Crystal record: LaMg6Al2 (P4/mmm)

This crystal was derived from BaMg6Al2 (P4/mmm) by replacing Ba by La.

How was it computed?
We optimised the atoms and lattice with plane-wave r2SCAN in our DFT code, keeping the symmetry. For comparison we relaxed it with PBEsol (our DFT code) and the machine-learned potential PET-MAD-S 1.6.

Computing times, on virtual CPUs of a shared Intel Xeon server
Method | k-points | One run
r2SCAN (our DFT code) | 7×7×3 | 42 s on 1 CPU
PBEsol (our DFT code) | 7×7×3 | 29 s on 1 CPU
SCAN (VASP) | 7×7×3 | not given
OFR2 (VASP) | 7×7×3 | not given
HSE06 (our DFT code) | 7×7×3 | 62 s on 4 CPUs
PET-MAD-S 1.6 | n/a | under 1 s on 1 CPU
One run is the wall time to compute the 9-atom cell from scratch, at fixed geometry with those k-points, plus any analysis of its bands, orbitals and charges, which differs between methods.

The resistivity is only the part that phonons cause in a perfect, ordered crystal, by the Boltzmann equation with harmonic phonons and no thermal expansion. In tests, half of 74 compounds measured 1.1 to 2 times r2SCAN's value, or 1.2 to 2.1 times PBEsol's, in part from their defects. A quarter measured more, carbides often several times as much, and a few about a third less than was computed. The mean over directions is the inverse of the mean conductivity, and is near a polycrystal's value. The density of states is a broadened average over interpolated bands, and can be 20% or more from the value at the Fermi level itself.

Where are the atoms?
Tetragonal, P4/mmm (No. 123), with a = 4.561 Å, c = 10.143 Å
Mg 1b (0, 0, 1/2), 1d (1/2, 1/2, 1/2), 4i (0, 1/2, 0.2857)
Al 2h (1/2, 1/2, 0.1248)
La 1a (0, 0, 0)

What does the calculation predict?
Property | Method and value
Formation energy (eV/atom) | r2SCAN gives −0.161, PBEsol gives −0.128, PET-MAD-S 1.6 gives −0.174
Volume per atom (Å³) | r2SCAN gives 23.45, PBEsol gives 23.06, PET-MAD-S 1.6 gives 23.41
Resistivity from phonons at 300 K (mean over directions), in μΩ cm | r2SCAN gives 13.6, PBEsol gives 13.9
Bulk modulus (GPa) | PBEsol gives 46, PET-MAD-S 1.6 gives 49
Density of states at E_F (states/eV per atom) | r2SCAN gives 0.34, PBEsol gives 0.41

It has no band gap in r2SCAN. It has none in HSE06 either.

What is known of its stability?
At 0 K, r2SCAN finds no imaginary vibration in a supercell of 162 atoms.